Computed properties of MoReS4 (Pmmn)

The starting structure is that of MoS2 (P6_3/mmc), with 1/2 of the Mo replaced by Re in one ordered arrangement.

The geometry is from PBE+D3(BJ) (VASP, 450 eV cutoff) under symmetry constraints.

Computing times, on virtual CPUs of a shared server
Method | k-points | One run
PBE+D3(BJ) (VASP) | 10×3×6 | 3.8 min on 2 CPUs
One run is the wall time to compute the 12-atom cell from scratch, at fixed geometry with those k-points, plus any analysis of its bands, orbitals and charges, which differs between methods.

The density of states is a broadened average over interpolated bands, and can be 20% or more from the value at the Fermi level itself. The formation energy's elemental references include the S8 molecule.

{"space_group": "Pmmn (No. 59, origin choice 1)", "abc_angstrom": [3.115, 12.044, 5.447], "angles": [90, 90, 90], "sites": [["S", "4e", 0, 0.1265, 0.9141], ["S", "4e", 0, 0.3642, 0.5849], ["Mo", "2a", 0, 0, 0.564], ["Re", "2b", 0.5, 0, 0.1]]}

Formation energy (eV/atom): PBE+D3(BJ) gives −0.707
Volume per atom (Å³): PBE+D3(BJ) gives 17.03
Density of states within 0.4 eV of E_F (states/eV per atom): PBE+D3(BJ) gives 0.41

It has no band gap in PBE+D3(BJ), and the states at the Fermi level are mainly Re d, Mo d and S p.